Relaxed structures: Mg2Cd2ZnHgTe6

The Cd and Hg atoms of Mg2Cd2ZnHgTe6 were arranged in different patterns on the sites that they share. All patterns used one cell of 24 atoms with 6 of these sites, and the atoms and the lattice relaxed.

Mg2Cd2ZnHgTe6 (P1), C2 order with 50% unlike pairs, relaxed in r2SCAN:
24
Lattice="-0.0001 -6.4517 6.4618 0 -6.4712 -6.4556 9.6552 0.005 3.2293" pbc="T T T"
Mg 3.191 -6.467 -3.226
Te 8.128 -7.997 -1.681
Te 4.782 -4.826 -1.616
Te 1.57 -7.992 -1.53
Mg 3.163 -9.693 0.005
Zn 0.011 -6.461 0.003
Cd 6.442 -6.461 0.003
Mg 3.164 -3.232 0.002
Te 1.57 -11.394 1.54
Te 1.57 -4.933 1.537
Te 4.781 -8.097 1.621
Te 4.781 -1.636 1.617
Te 8.128 -11.386 1.69
Te 8.128 -4.925 1.687
Hg 0.026 -9.687 3.233
Cd 6.483 -9.687 3.234
Mg 3.191 -6.457 3.233
Hg 0.026 -3.225 3.23
Cd 6.483 -3.225 3.231
Te 8.128 -7.987 4.778
Te 4.782 -4.816 4.843
Te 1.57 -7.982 4.929
Zn 0.011 -6.451 6.462
Cd 6.442 -6.451 6.462

Mg2Cd2ZnHgTe6 (P1), C2 order with 50% unlike pairs, relaxed in LDA:
24
Lattice="0 -6.3258 6.334 -0.0003 -6.3479 -6.3309 9.4719 0.0057 3.1665" pbc="T T T"
Mg 3.137 -6.343 -3.165
Te 7.969 -7.844 -1.646
Te 4.712 -4.732 -1.584
Te 1.522 -7.835 -1.502
Mg 3.103 -9.506 0.002
Cd 6.325 -6.336 0.003
Mg 3.103 -3.169 0.001
Te 1.522 -11.177 1.507
Te 1.522 -4.84 1.506
Te 4.712 -7.944 1.586
Te 7.969 -4.827 1.649
Te 4.712 -1.607 1.585
Te 7.969 -11.164 1.651
Hg 0.023 -9.499 3.168
Cd 6.369 -9.499 3.17
Mg 3.137 -6.332 3.168
Zn 9.467 -6.331 3.167
Hg 0.023 -3.162 3.166
Cd 6.369 -3.162 3.168
Zn 9.468 0.006 3.166
Te 7.969 -7.833 4.687
Te 4.712 -4.721 4.749
Te 1.522 -7.824 4.83
Cd 6.325 -6.325 6.335

Mg2Cd2ZnHgTe6 (P1), C2 order with 75% unlike pairs, relaxed in r2SCAN:
24
Lattice="-0.0003 -6.4557 6.463 0.0001 -6.4771 -6.4587 9.6502 0.0055 3.2302" pbc="T T T"
Mg 3.188 -6.472 -3.228
Te 8.133 -8.011 -1.683
Te 4.774 -4.823 -1.624
Te 1.563 -8.006 -1.539
Mg 3.163 -9.7 0.003
Zn 0.015 -6.466 0.002
Hg 6.441 -6.466 0.003
Mg 3.163 -3.234 0.001
Te 1.563 -11.394 1.546
Te 1.563 -4.928 1.544
Te 4.774 -8.109 1.628
Te 4.774 -1.643 1.626
Te 8.133 -11.387 1.689
Te 8.133 -4.921 1.687
Cd 0.023 -9.694 3.233
Cd 6.48 -9.693 3.234
Mg 3.188 -6.461 3.233
Cd 0.023 -3.228 3.231
Cd 6.48 -3.227 3.232
Te 8.133 -8 4.777
Te 4.774 -4.813 4.837
Te 1.563 -7.996 4.922
Zn 0.014 -6.456 6.463
Hg 6.441 -6.455 6.464

Mg2Cd2ZnHgTe6 (P1), C2 order with 75% unlike pairs, relaxed in LDA:
24
Lattice="0 -6.3295 6.3345 -0.0002 -6.3538 -6.3337 9.4651 0.0062 3.1672" pbc="T T T"
Mg 3.132 -6.348 -3.166
Te 7.975 -7.861 -1.648
Te 4.702 -4.729 -1.592
Te 1.514 -7.849 -1.511
Mg 3.099 -9.513 0.001
Hg 6.326 -6.341 0.001
Mg 3.099 -3.171 0
Te 1.514 -11.177 1.513
Te 1.514 -4.835 1.512
Te 7.975 -11.161 1.65
Te 4.702 -7.954 1.593
Te 7.975 -4.82 1.649
Te 4.702 -1.613 1.592
Cd 0.023 -9.506 3.167
Cd 6.365 -9.506 3.168
Mg 3.132 -6.336 3.168
Zn 9.463 -6.335 3.167
Cd 0.023 -3.165 3.166
Cd 6.365 -3.164 3.168
Zn 9.463 0.006 3.167
Te 7.975 -7.849 4.686
Te 4.702 -4.717 4.742
Te 1.514 -7.837 4.823
Hg 6.326 -6.329 6.335

Mg2Cd2ZnHgTe6 (P1), relaxed in LDA:
24
Lattice="0.0006 -6.3249 6.3363 -0.0007 -6.348 -6.3343 9.4701 0.0058 3.1686" pbc="T T T"
Mg 3.134 -6.346 -3.166
Zn 9.462 -6.342 -3.162
Te 7.97 -7.848 -1.641
Te 4.704 -4.737 -1.582
Te 1.513 -7.844 -1.512
Mg 3.101 -9.504 0
Zn 0 -6.336 -0.003
Cd 6.324 -6.335 0
Mg 3.103 -3.171 0.003
Te 1.523 -11.176 1.507
Te 1.514 -4.832 1.513
Te 7.979 -11.166 1.638
Te 4.703 -7.935 1.581
Te 7.967 -4.828 1.65
Te 4.711 -1.608 1.587
Hg 0.029 -9.5 3.173
Hg 6.379 -9.498 3.168
Mg 3.134 -6.328 3.168
Cd 0.019 -3.16 3.165
Cd 6.37 -3.161 3.171
Te 7.976 -7.828 4.697
Te 1.525 -7.821 4.836
Te 4.711 -4.719 4.75
Cd 6.319 -6.325 6.339
